Computed properties of CuAu3Ag2In4Sn2 (Pmm2)

CuAu3Ag2In4Sn2 was built from Au2AgIn2Sn (P-4m2; itself made from AuIn2 by substitution) by replacing 25% of the Au by Cu in an ordered pattern, then rearranging the Cu and Au atoms into a pattern of space group Aem2.

Structure relaxed by r2SCAN in our DFT code. Relaxed separately: PBEsol (our DFT code) and the machine-learned potential PET-MAD-S 1.6.

Computing times, on virtual CPUs of a shared AMD EPYC server
Method | k-points | One run
r2SCAN (our DFT code) | 4×4×3 | 2.1 min on 2 CPUs
r2SCAN (VASP) | 4×4×3 | not given
PBEsol (our DFT code) | 4×4×3 | 2.4 min on 2 CPUs
r2SCAN+SOC (our DFT code) | 4×4×3 | 78 s on 8 CPUs
HSE06 (our DFT code) | 4×4×3 | 1.8 min on 12 CPUs
HISS (our DFT code) | 4×4×3 | 94 s on 12 CPUs
PET-MAD-S 1.6 | n/a | under 1 s on 1 CPU
One run is the wall time to compute the 24-atom cell from scratch, at fixed geometry with those k-points, plus any analysis of its bands, orbitals and charges, which differs between methods.

The density of states is a broadened average over interpolated bands, and can be 20% or more from the value at the Fermi level itself. The k-mesh alone can make changes of about 3% in the density of states, so its trend here is hardly resolved. A review of the runs doubts the density of states from PBEsol (our DFT code), r2SCAN (our DFT code), r2SCAN+SOC (our DFT code), HSE06 (our DFT code) and HISS (our DFT code), as the k-mesh, or the interpolation on it, may be too coarse.

data_CuAu3Ag2In4Sn2
_symmetry_space_group_name_H-M 'Pmm2'
_symmetry_Int_Tables_number 25
_cell_length_a 4.576
_cell_length_b 9.294
_cell_length_c 6.322
_cell_angle_alpha 90
_cell_angle_beta 90
_cell_angle_gamma 90
loop_
_atom_site_label
_atom_site_fract_x
_atom_site_fract_y
_atom_site_fract_z
Ag1 0 0.2338 0.5134
In1 0.5 0 0.5083
In2 0.5 0.5 0.4964
In3 0.5 0 0.9893
In4 0.5 0.5 0.002
Sn1 0 0.2414 0.9884
Au1 0.5 0.2481 0.248
Cu1 0 0 0.757
Au2 0 0.5 0.7473

Method | Formation energy (eV/atom) | Volume per atom (Å³) | Bulk modulus (GPa) | Density of states within 0.4 eV of E_F (states/eV per atom)
r2SCAN | −0.109 | 22.41 | n/a | 0.39
PBEsol | −0.096 | 21.94 | n/a | 0.40
PET-MAD-S 1.6 | −0.111 | 22.26 | 72 | n/a

It has no band gap in r2SCAN. It has none in HSE06 or HISS either. With 6×6×5 k-points in place of 4×4×3, r2SCAN gives a density of states within 0.4 eV of E_F of 0.34 states/eV per atom.

At 0 K, PBEsol finds no imaginary vibration at the zone centre. In r2SCAN another ordering, of space group Fmm2, lies 3 meV/atom lower.